Relaxed structures: Al5N4P

In Al5N4P, every Al atom was replaced by B, Ga or In. Each began in the structure of Al5N4P, and the atoms and the lattice relaxed within its symmetry.

Al5N4P (I-4m2), relaxed in PBEsol (VASP):
{"group": "I-4m2", "cell": {"a": 3.239, "c": 22.929}, "sites": [["Al", "2b", 0, 0, 0.5], ["Al", "4e", 0, 0, 0.09], ["Al", "4e", 0, 0, 0.3196], ["N", "4f", 0, 0.5, 0.1352], ["N", "4f", 0, 0.5, 0.545], ["P", "2d", 0, 0.5, 0.75]]}

Al5N4P (I-4m2), relaxed in vdW-DF2 (VASP):
{"group": "I-4m2", "cell": {"a": 3.305, "c": 23.148}, "sites": [["Al", "2b", 0, 0, 0.5], ["Al", "4e", 0, 0, 0.0906], ["Al", "4e", 0, 0, 0.3173], ["N", "4f", 0, 0.5, 0.1359], ["N", "4f", 0, 0.5, 0.5453], ["P", "2d", 0, 0.5, 0.75]]}

B5N4P (I-4m2), relaxed in PBEsol (VASP):
{"group": "I-4m2", "cell": {"a": 2.68, "c": 19.102}, "sites": [["B", "2b", 0, 0, 0.5], ["B", "4e", 0, 0, 0.0921], ["B", "4e", 0, 0, 0.3167], ["N", "4f", 0, 0.5, 0.1379], ["N", "4f", 0, 0.5, 0.5461], ["P", "2d", 0, 0.5, 0.75]]}

B5N4P (I-4m2), relaxed in vdW-DF2 (VASP):
{"group": "I-4m2", "cell": {"a": 2.727, "c": 19.357}, "sites": [["B", "2b", 0, 0, 0.5], ["B", "4e", 0, 0, 0.0925], ["B", "4e", 0, 0, 0.3152], ["N", "4f", 0, 0.5, 0.1385], ["N", "4f", 0, 0.5, 0.5463], ["P", "2d", 0, 0.5, 0.75]]}

Ga5N4P (I-4m2), relaxed in PBEsol (VASP):
{"group": "I-4m2", "cell": {"a": 3.322, "c": 23.27}, "sites": [["Ga", "2b", 0, 0, 0.5], ["Ga", "4e", 0, 0, 0.0917], ["Ga", "4e", 0, 0, 0.3156], ["N", "4f", 0, 0.5, 0.1376], ["N", "4f", 0, 0.5, 0.5459], ["P", "2d", 0, 0.5, 0.75]]}

Ga5N4P (I-4m2), relaxed in vdW-DF2 (VASP):
{"group": "I-4m2", "cell": {"a": 3.435, "c": 24.108}, "sites": [["Ga", "2b", 0, 0, 0.5], ["Ga", "4e", 0, 0, 0.0921], ["Ga", "4e", 0, 0, 0.3143], ["N", "4f", 0, 0.5, 0.1383], ["N", "4f", 0, 0.5, 0.5461], ["P", "2d", 0, 0.5, 0.75]]}

In5N4P (I-4m2), relaxed in PBEsol (VASP):
{"group": "I-4m2", "cell": {"a": 3.656, "c": 25.736}, "sites": [["In", "2b", 0, 0, 0.5], ["In", "4e", 0, 0, 0.0918], ["In", "4e", 0, 0, 0.315], ["N", "4f", 0, 0.5, 0.1383], ["N", "4f", 0, 0.5, 0.5461], ["P", "2d", 0, 0.5, 0.75]]}

In5N4P (I-4m2), relaxed in vdW-DF2 (VASP):
{"group": "I-4m2", "cell": {"a": 3.781, "c": 26.74}, "sites": [["In", "2b", 0, 0, 0.5], ["In", "4e", 0, 0, 0.0921], ["In", "4e", 0, 0, 0.3144], ["N", "4f", 0, 0.5, 0.1387], ["N", "4f", 0, 0.5, 0.5462], ["P", "2d", 0, 0.5, 0.75]]}

Ga5N4P (I-4m2), held on the lattice of Al5N4P, relaxed in r2SCAN (VASP):
{"group": "I-4m2", "cell": {"a": 3.252, "c": 22.67}, "sites": [["Ga", "2b", 0, 0, 0.5], ["Ga", "4e", 0, 0, 0.0918], ["Ga", "4e", 0, 0, 0.3154], ["N", "4f", 0, 0.5, 0.1376], ["N", "4f", 0, 0.5, 0.5459], ["P", "2d", 0, 0.5, 0.75]]}

Ga5N4P (I-4m2), held on the lattice of Al5N4P, relaxed in PBEsol (VASP):
{"group": "I-4m2", "cell": {"a": 3.238, "c": 22.931}, "sites": [["Ga", "2b", 0, 0, 0.5], ["Ga", "4e", 0, 0, 0.0918], ["Ga", "4e", 0, 0, 0.3156], ["N", "4f", 0, 0.5, 0.1377], ["N", "4f", 0, 0.5, 0.5459], ["P", "2d", 0, 0.5, 0.75]]}

Ga5N4P (I-4m2), held on the lattice of Al5N4P, relaxed in vdW-DF2 (VASP):
{"group": "I-4m2", "cell": {"a": 3.305, "c": 23.144}, "sites": [["Ga", "2b", 0, 0, 0.5], ["Ga", "4e", 0, 0, 0.0921], ["Ga", "4e", 0, 0, 0.3146], ["N", "4f", 0, 0.5, 0.1382], ["N", "4f", 0, 0.5, 0.5461], ["P", "2d", 0, 0.5, 0.75]]}
